Crystal record: RbCuGaF6 (P312)

This crystal was modelled from RbFeGaF6 (P312) by replacing Fe by Cu.

r2SCAN: meta-GGA DFT (our DFT code), gave the structure
PBEsol: plane-wave DFT (our DFT code), relaxed for itself
SevenNet-0: machine-learned potential, relaxed for itself

Computing times, on virtual CPUs of a shared AMD EPYC server
Method | k-points | One run
r2SCAN (our DFT code) | 7×7×5 | 77 s on 1 CPU
r2SCAN (GPAW) | 7×7×5 | not given
PBEsol (our DFT code) | 7×7×5 | 48 s on 1 CPU
mBEEF (VASP) | 7×7×5 | not given
MS2 (GPAW) | 7×7×5 | not given
HSE06 (VASP) | 4×4×3 | not given
SevenNet-0 | n/a | under 1 s on 1 CPU
PBEsol+DMFT (w2dynamics) | 8×8×6 | not given
One run is the wall time to compute the 9-atom cell from scratch, at fixed geometry with those k-points, plus any analysis of its bands, orbitals and charges, which differs between methods. DMFT's k-points and times are for primitive cells, which can have fewer atoms, and one run covers its bands and all the iterations of its loop.

A machine-learned potential finds that this structure, once disturbed, distorts and gains at least 14 meV per atom. The density of states is a broadened average over interpolated bands, and can be 20% or more from the value at the Fermi level itself. Bulk RbCuGaF6 was computed with parallel spins. At its relaxed geometry under PBEsol, the lower of two antiparallel starts ends within 15 meV per magnetic atom, so the true order is left open.

Property | r2SCAN | PBEsol | SevenNet-0
Formation energy (eV/atom) | −2.574 | −2.323 | n/a
Spin moment per atom (μB) | 0.11 | 0.11 | n/a
Volume per atom (Å³) | 16.11 | 16.12 | 16.66
Density of states at E_F (states/eV per atom) | 0.59 | 0.58 | n/a
Highest phonon at Γ (cm⁻¹) | n/a | 498 | 467

It has no band gap in r2SCAN, and the states at the Fermi level are mainly Cu d. The hybrid HSE06 in our DFT code has no result, as its electronic state failed the program's own checks. Dynamical mean-field theory (PBEsol+DMFT in w2dynamics; U = 9.4 eV and J = 0.98 eV on Cu d; a static U of 12 eV on F p) describes the paramagnet at 600 K. Such results depend on U and J, and a gap is typically 0.6 eV off. The paramagnet is an insulator, whose states are 68% Cu d just below the gap and 96% just above. It has a gap of about 6.4 eV and unscreened d moments of up to 1.0 μB.

At 0 K, PBEsol finds it unstable, with imaginary vibration at the zone centre (down to 119i cm⁻¹).

{"space_group": "P312 (No. 149)", "abc_angstrom": [5.242, 5.242, 6.092], "angles": [90, 90, 120], "sites": [["F", "6l", 0.6293, 0.0176, 0.3233], ["Cu", "1d", 0.3333, 0.6667, 0.5], ["Ga", "1f", 0.6667, 0.3333, 0.5], ["Rb", "1a", 0, 0, 0]]}